Trigonal ZrRe2O8 from first principles

This crystal was built from ZrMo2O8 (P-3m1) by replacing Mo by Re.

The geometry is from PBE+D3(BJ) (VASP, 520 eV cutoff) under symmetry constraints. Values from LDA (Quantum ESPRESSO) follow a separate relaxation.

Computing times, on virtual CPUs of a shared server
Method | k-points | One run
PBE+D3(BJ) (VASP) | 6×6×5 | not given
LDA (Quantum ESPRESSO) | 6×6×5 | 2.8 min on 2 CPUs
r2SCAN (VASP) | 6×6×5 | not given
One run is the wall time to compute the 11-atom cell from scratch, at fixed geometry with those k-points, plus any analysis of its bands, orbitals and charges, which differs between methods.

A machine-learned potential finds that this structure, once disturbed, distorts and gains at least 20 meV per atom. The density of states is a broadened average over interpolated bands, and can be 20% or more from the value at the Fermi level itself.

{"space_group": "P-3m1 (No. 164)", "abc_angstrom": [5.904, 5.904, 6.092], "angles": [90, 90, 120], "sites": [["O", "2d", 0.6667, 0.3333, 0.4144], ["O", "6i", 0.1698, 0.3395, 0.1904], ["Zr", "1a", 0, 0, 0], ["Re", "2d", 0.3333, 0.6667, 0.2995]]}

Property | Method and value
Formation energy (eV/atom) | PBE+D3(BJ) gives −1.924, LDA gives −2.195
Volume per atom (Å³) | PBE+D3(BJ) gives 16.72, LDA gives 15.87
Density of states within 0.4 eV of E_F (states/eV per atom) | PBE+D3(BJ) gives 0.42, LDA gives 0.38
Highest phonon at Γ (cm⁻¹) | PBE+D3(BJ) gives 964

It has no band gap in PBE+D3(BJ), and the states at the Fermi level are mainly Re d and O p.

At 0 K, PBE+D3(BJ) finds no imaginary vibration at the zone centre.